Tetragonal TiIrRuAl6 from first principles

TiIrRuAl6 was derived from TiIrCuAl6 (P4mm; itself made from Al2Cu by substitution) by replacing Cu by Ru.

We optimised the atoms and lattice with plane-wave r2SCAN in our DFT code, keeping the symmetry. We then ran the hybrid HSE06 (our DFT code) on the result. For comparison we relaxed it with PBEsol (our DFT code) and the machine-learned potential PET-OMat-S.

Computing times, on virtual CPUs of a shared AMD EPYC server
Method | k-points | One run
r2SCAN (our DFT code) | 8×8×4 | 58 s on 1 CPU
r2SCAN (GPAW) | 8×8×4 | not given
PBEsol (our DFT code) | 8×8×4 | 34 s on 1 CPU
SCAN (VASP) | 8×8×4 | not given
MS-PBEl (VASP) | 8×8×4 | not given
HSE06 (our DFT code) | 8×8×4 | 87 s on 4 CPUs
HISS (our DFT code) | 8×8×4 | 78 s on 4 CPUs
PET-OMat-S | n/a | under 1 s on 1 CPU
One run is the wall time to compute the 9-atom cell from scratch, at fixed geometry with those k-points, plus any analysis of its bands, orbitals and charges, which differs between methods.

HSE06 tends to make a metal's bands too wide and its moments too large, so a GGA is often nearer to measurement. The density of states is a broadened average over interpolated bands, and can be 20% or more from the value at the Fermi level itself.

The crystal is tetragonal (P4mm). Its primitive cell in POSCAR format:
TiIrRuAl6
1.0
4.385 0 0
0 4.385 0
0 0 8.3005
Al Ti Ru Ir
6 1 1 1
Direct
0.5 0 0.1756
0 0.5 0.1756
0.5 0 0.4974
0 0.5 0.4974
0.5 0 0.8265
0 0.5 0.8265
0 0 0.0022
0 0 0.3207
0 0 0.678

Formation energy (eV/atom): r2SCAN gives −0.475, PBEsol gives −0.396, PET-OMat-S gives −0.427
Volume per atom (Å³): r2SCAN gives 17.73, PBEsol gives 17.56, PET-OMat-S gives 18.02
Bulk modulus (GPa): PBEsol gives 119, PET-OMat-S gives 104
Density of states at E_F (states/eV per atom): r2SCAN gives 0.42, HSE06 gives 0.25, PBEsol gives 0.51
Shear modulus (GPa): PBEsol gives 55, PET-OMat-S gives 47
Debye temperature from elasticity (K): PBEsol gives 411, PET-OMat-S gives 385
Highest phonon at Γ (cm⁻¹): PBEsol gives 426, PET-OMat-S gives 415

It has no band gap in r2SCAN. It has none in HSE06 or HISS either.

At 0 K, PBEsol finds an imaginary vibration in a supercell of 648 atoms, which may only come from too few k-points.